Relaxed structures: CaPt2Ga2

The outermost plane of Ca on both faces of a (100) film of CaPt2Ga2 was replaced by Sr, Ba or Eu. The film has 20 atoms in its cell. They relaxed, at the in-plane lattice that an earlier step gave it.

A (100) film of CaPt2Ga2, about 8 Å thick (on the ordered crystal's own axes), relaxed in PBEsol:
20
Lattice="11.1713 0 0 0 4.0917 0 0 0 19.137" pbc="T T F"
Ga 2.675 0 6.464
Ga 8.496 0 6.464
Pt 1.291 2.046 6.582
Pt 9.88 2.046 6.582
Ca 5.586 2.046 6.75
Pt 4.242 0 8.453
Pt 6.93 0 8.453
Ca 0 0 8.601
Ga 2.756 2.046 8.582
Ga 8.415 2.046 8.582
Ca 5.586 2.046 10.536
Ga 2.83 0 10.555
Ga 8.342 0 10.555
Pt 1.344 2.046 10.684
Pt 9.827 2.046 10.684
Ca 0 0 12.387
Pt 4.295 0 12.555
Pt 6.877 0 12.555
Ga 2.911 2.046 12.673
Ga 8.261 2.046 12.673

A (100) film of CaPt2Ga2, about 8 Å thick (on the ordered crystal's own axes), with Sr for the outermost Ca, relaxed in PBEsol:
20
Lattice="11.1713 0 0 0 4.0917 0 0 0 19.2082" pbc="T T F"
Ga 2.673 0 6.495
Ga 8.498 0 6.495
Sr 5.586 2.046 6.53
Pt 1.29 2.046 6.626
Pt 9.882 2.046 6.626
Pt 4.244 0 8.5
Pt 6.927 0 8.5
Ga 2.763 2.046 8.616
Ga 8.408 2.046 8.616
Ca 0 0 8.656
Ga 2.822 0 10.592
Ga 8.349 0 10.592
Ca 5.586 2.046 10.552
Pt 1.341 2.046 10.709
Pt 9.83 2.046 10.709
Pt 4.296 0 12.582
Pt 6.875 0 12.582
Sr 0 0 12.679
Ga 2.912 2.046 12.714
Ga 8.259 2.046 12.714

A (100) film of CaPt2Ga2, about 8 Å thick (on the ordered crystal's own axes), with Ba for the outermost Ca, relaxed in PBEsol:
20
Lattice="11.1713 0 0 0 4.0917 0 0 0 19.2082" pbc="T T F"
Ba 5.586 2.046 6.299
Ga 2.661 0 6.496
Ga 8.51 0 6.496
Pt 1.288 2.046 6.638
Pt 9.884 2.046 6.638
Pt 4.249 0 8.506
Pt 6.923 0 8.506
Ga 2.773 2.046 8.616
Ga 8.398 2.046 8.616
Ca 0 0 8.674
Ca 5.586 2.046 10.534
Ga 2.812 0 10.592
Ga 8.359 0 10.592
Pt 1.337 2.046 10.702
Pt 9.834 2.046 10.702
Pt 4.298 0 12.57
Pt 6.873 0 12.57
Ga 2.924 2.046 12.712
Ga 8.247 2.046 12.712
Ba 0 0 12.909

A (100) film of CaPt2Ga2, about 8 Å thick (on the ordered crystal's own axes), with Eu for the outermost Ca, spin-polarized, relaxed in PBEsol:
20
Lattice="11.1713 0 0 0 4.0917 0 0 0 19.2082" pbc="T T F"
Ga 2.691 0 6.476
Ga 8.48 0 6.476
Pt 1.292 2.046 6.606
Pt 9.879 2.046 6.606
Eu 5.586 2.046 6.677
Pt 4.24 0 8.492
Pt 6.931 0 8.492
Ca 0 0 8.637
Ga 2.749 2.046 8.611
Ga 8.423 2.046 8.611
Ga 2.837 0 10.597
Ga 8.334 0 10.597
Ca 5.586 2.046 10.571
Pt 1.346 2.046 10.717
Pt 9.826 2.046 10.717
Eu 0 0 12.531
Pt 4.293 0 12.602
Pt 6.878 0 12.602
Ga 2.895 2.046 12.732
Ga 8.277 2.046 12.732
